Relaxed structures: Ni2Co3Pd

Biaxial strain was applied to Ni2Co3Pd in the (11-20) plane. Positive strain is tensile. The atoms and the rest of the lattice relaxed, so that the only stress is the imposed one.

Ni2Co3Pd (P-6m2), spin-polarized, relaxed in r2SCAN+rVV10:
{"group": "P-6m2", "cell": {"a": 2.538, "c": 12.233}, "sites": [["Co", "1d", "1/3", "2/3", 0.5], ["Co", "2h", "1/3", "2/3", 0.1793], ["Ni", "2g", 0, 0, 0.3394], ["Pd", "1a", 0, 0, 0]]}

Ni2Co3Pd (P-6m2), spin-polarized, relaxed in HSE06 (doubtful: the run may have ended in a false, metastable or unconverged electronic or spin state):
{"group": "P-6m2", "cell": {"a": 2.528, "c": 12.997}, "sites": [["Co", "1d", "1/3", "2/3", 0.5], ["Co", "2h", "1/3", "2/3", 0.1748], ["Ni", "2g", 0, 0, 0.3375], ["Pd", "1a", 0, 0, 0]]}

Ni2Co3Pd (P-6m2), spin-polarized, relaxed in HISS (doubtful: the run may have ended in a false, metastable or unconverged electronic or spin state):
{"group": "P-6m2", "cell": {"a": 2.699, "c": 12.743}, "sites": [["Co", "1d", "1/3", "2/3", 0.5], ["Co", "2h", "1/3", "2/3", 0.1746], ["Ni", "2g", 0, 0, 0.3332], ["Pd", "1a", 0, 0, 0]]}

Ni2Co3Pd (P-6m2), -0.5% biaxial strain in the (11-20) plane, spin-polarized, relaxed in r2SCAN:
{"group": "Amm2", "cell": {"a": 12.218, "b": 2.56, "c": 4.389}, "sites": [["Co", "2b", 0.5, 0, 0.3346], ["Co", "4c", 0.1794, 0, 0.3345], ["Ni", "4c", 0.3394, 0, 0.9986], ["Pd", "2a", 0, 0, 0.9992]]}

Ni2Co3Pd (P-6m2), -0.5% biaxial strain in the (11-20) plane, spin-polarized, relaxed in PBEsol:
{"group": "Amm2", "cell": {"a": 12.118, "b": 2.542, "c": 4.362}, "sites": [["Co", "2b", 0.5, 0, 0.334], ["Co", "4c", 0.1791, 0, 0.3341], ["Ni", "4c", 0.3389, 0, 0.9991], ["Pd", "2a", 0, 0, 0.9995]]}

Ni2Co3Pd (P-6m2), -0.5% biaxial strain in the (11-20) plane, spin-polarized, relaxed in r2SCAN+rVV10:
{"group": "Amm2", "cell": {"a": 12.172, "b": 2.551, "c": 4.375}, "sites": [["Co", "2b", 0.5, 0, 0.3346], ["Co", "4c", 0.1793, 0, 0.3345], ["Ni", "4c", 0.3394, 0, 0.9987], ["Pd", "2a", 0, 0, 0.9992]]}

Ni2Co3Pd (P-6m2), -0.5% biaxial strain in the (11-20) plane, spin-polarized, relaxed in HISS (doubtful: the run may have ended in a false, metastable or unconverged electronic or spin state):
{"group": "Amm2", "cell": {"a": 12.694, "b": 2.688, "c": 4.648}, "sites": [["Co", "2b", 0.5, 0, 0.3835], ["Co", "4c", 0.1727, 0, 0.3143], ["Ni", "4c", 0.3358, 0, 0.9942], ["Pd", "2a", 0, 0, 0.9996]]}

Ni2Co3Pd (P-6m2), -1% biaxial strain in the (11-20) plane, spin-polarized, relaxed in r2SCAN:
{"group": "Amm2", "cell": {"a": 12.156, "b": 2.574, "c": 4.367}, "sites": [["Co", "2b", 0.5, 0, 0.3358], ["Co", "4c", 0.1794, 0, 0.3357], ["Ni", "4c", 0.3394, 0, 0.9971], ["Pd", "2a", 0, 0, 0.9985]]}

Ni2Co3Pd (P-6m2), -1% biaxial strain in the (11-20) plane, spin-polarized, relaxed in PBEsol:
{"group": "Amm2", "cell": {"a": 12.057, "b": 2.553, "c": 4.34}, "sites": [["Co", "2b", 0.5, 0, 0.3347], ["Co", "4c", 0.1791, 0, 0.335], ["Ni", "4c", 0.3389, 0, 0.9982], ["Pd", "2a", 0, 0, 0.999]]}

Ni2Co3Pd (P-6m2), -1% biaxial strain in the (11-20) plane, spin-polarized, relaxed in r2SCAN+rVV10:
{"group": "Amm2", "cell": {"a": 12.111, "b": 2.565, "c": 4.353}, "sites": [["Co", "2b", 0.5, 0, 0.3358], ["Co", "4c", 0.1792, 0, 0.3357], ["Ni", "4c", 0.3394, 0, 0.9972], ["Pd", "2a", 0, 0, 0.9985]]}

Ni2Co3Pd (P-6m2), -1% biaxial strain in the (11-20) plane, spin-polarized, relaxed in HSE06 (doubtful: the run may have ended in a false, metastable or unconverged electronic or spin state):
{"group": "Amm2", "cell": {"a": 12.628, "b": 2.696, "c": 4.404}, "sites": [["Co", "2b", 0.5, 0, 0.3496], ["Co", "4c", 0.1733, 0, 0.3116], ["Ni", "4c", 0.3382, 0, 0.0228], ["Pd", "2a", 0, 0, 0.9817]]}

Ni2Co3Pd (P-6m2), -1.5% biaxial strain in the (11-20) plane, spin-polarized, relaxed in r2SCAN:
{"group": "Amm2", "cell": {"a": 12.095, "b": 2.59, "c": 4.345}, "sites": [["Co", "2b", 0.5, 0, 0.337], ["Co", "4c", 0.1794, 0, 0.3371], ["Ni", "4c", 0.3394, 0, 0.9954], ["Pd", "2a", 0, 0, 0.9979]]}

Ni2Co3Pd (P-6m2), -1.5% biaxial strain in the (11-20) plane, spin-polarized, relaxed in r2SCAN+rVV10:
{"group": "Amm2", "cell": {"a": 12.049, "b": 2.581, "c": 4.331}, "sites": [["Co", "2b", 0.5, 0, 0.3369], ["Co", "4c", 0.1792, 0, 0.3371], ["Ni", "4c", 0.3394, 0, 0.9955], ["Pd", "2a", 0, 0, 0.9979]]}

Ni2Co3Pd (P-6m2), -1.5% biaxial strain in the (11-20) plane, spin-polarized, relaxed in HSE06 (doubtful: the run may have ended in a false, metastable or unconverged electronic or spin state):
{"group": "Amm2", "cell": {"a": 12.564, "b": 2.766, "c": 4.381}, "sites": [["Co", "2b", 0.5, 0, 0.4129], ["Co", "4c", 0.1772, 0, 0.4182], ["Ni", "4c", 0.3388, 0, 0.9131], ["Pd", "2a", 0, 0, 0.9246]]}

Ni2Co3Pd (P-6m2), -1.5% biaxial strain in the (11-20) plane, other dimensions held, spin-polarized, relaxed in r2SCAN:
{"group": "Amm2", "cell": {"a": 12.095, "b": 2.547, "c": 4.345}, "sites": [["Co", "2b", 0.5, 0, 0.3352], ["Co", "4c", 0.1794, 0, 0.335], ["Ni", "4c", 0.3394, 0, 0.998], ["Pd", "2a", 0, 0, 0.9988]]}

Ni2Co3Pd (P-6m2), -1.5% biaxial strain in the (11-20) plane, other dimensions held, spin-polarized, relaxed in PBEsol:
{"group": "Amm2", "cell": {"a": 11.996, "b": 2.531, "c": 4.318}, "sites": [["Co", "2b", 0.5, 0, 0.3345], ["Co", "4c", 0.1791, 0, 0.3347], ["Ni", "4c", 0.339, 0, 0.9985], ["Pd", "2a", 0, 0, 0.9991]]}

Ni2Co3Pd (P-6m2), -1.5% biaxial strain in the (11-20) plane, other dimensions held, spin-polarized, relaxed in r2SCAN+rVV10:
{"group": "Amm2", "cell": {"a": 12.049, "b": 2.538, "c": 4.331}, "sites": [["Co", "2b", 0.5, 0, 0.3352], ["Co", "4c", 0.1793, 0, 0.335], ["Ni", "4c", 0.3393, 0, 0.998], ["Pd", "2a", 0, 0, 0.9987]]}

Ni2Co3Pd (P-6m2), -1.5% biaxial strain in the (11-20) plane, other dimensions held, spin-polarized, relaxed in HSE06 (doubtful: the run may have ended in a false, metastable or unconverged electronic or spin state):
{"group": "Amm2", "cell": {"a": 12.564, "b": 2.568, "c": 4.381}, "sites": [["Co", "2b", 0.5, 0, 0.4857], ["Co", "4c", 0.1767, 0, 0.3031], ["Ni", "4c", 0.3368, 0, 0.9674], ["Pd", "2a", 0, 0, 0.9733]]}
